Co2Ag3Al3 (P4/mmm)

This crystal was built from Co2Cu3Al3 (Pmmm; itself made from Cu by substitution) by replacing Cu by Ag.

Method
Structure relaxed by PBEsol in a DFT program. Relaxed separately: the hybrid HSE06, the machine-learned potential PET-OMat-S and r2SCAN.

Computing times, on virtual CPUs of a shared AMD EPYC server
Method | k-points | One run
PBEsol | 13×14×4 | 2.5 min on 1 CPU
r2SCAN | 13×14×4 | 2 min on 2 CPUs
HSE06 | 11×11×3 | 41 s on 12 CPUs
PET-OMat-S | n/a | under 1 s on 1 CPU
PBEsol+DMFT (w2dynamics) | 12×12×4 | not given
One run is the wall time to compute the 8-atom cell from scratch, at fixed geometry with those k-points, plus any analysis of its bands, orbitals and charges, which differs between methods. DMFT's k-points and times are for primitive cells, which can have fewer atoms, and one run covers its bands and all the iterations of its loop.

HSE06 tends to make a metal's bands too wide and its moments too large, so a GGA is often nearer to measurement. The density of states is a broadened average over interpolated bands, and can be 20% or more from the value at the Fermi level itself. Bulk Co2Ag3Al3 was computed with parallel spins. At its relaxed geometry under PBEsol, one antiparallel start ends within 15 meV per magnetic atom, so the true order is left open.

Structure
The crystal is tetragonal (P4/mmm). Its primitive cell in fractional coordinates:
a, b, c = 3.009, 3.009, 12.384 Å; α, β, γ = 90°, 90°, 90°
Al 0 0 0
Al 0.5 0.5 0.3557
Al 0.5 0.5 0.6443
Co 0 0 0.268
Co 0 0 0.732
Ag 0.5 0.5 0.1304
Ag 0 0 0.5
Ag 0.5 0.5 0.8696

Stability
At 0 K, PBEsol finds no imaginary vibration at the zone centre.

Properties
Property | Method and value
Formation energy (eV/atom) | PBEsol gives −0.092, PET-OMat-S gives −0.080
Spin moment per atom (μB) | PBEsol gives 0.11, HSE06 gives 0.38, r2SCAN gives 0.27
Volume per atom (Å³) | PBEsol gives 14.02, PET-OMat-S gives 14.61
Bulk modulus (GPa) | PET-OMat-S gives 114
Density of states at E_F (states/eV per atom) | PBEsol gives 0.49, HSE06 gives 0.20, r2SCAN gives 0.36
Highest phonon at Γ (cm⁻¹) | PBEsol gives 316, PET-OMat-S gives 305

It has no band gap in PBEsol, and the states at the Fermi level are mainly Co d. It has none in HSE06 either. The force field EAM has no result, as it relaxes the crystal to another structure. Dynamical mean-field theory (PBEsol+DMFT in w2dynamics; U = 7.3 eV and J = 0.88 eV on Co d) describes the paramagnet at 600 K. Such results depend on U and J. The paramagnet is a Fermi liquid. It has a mass enhancement of 1.7 and no large unscreened d moment.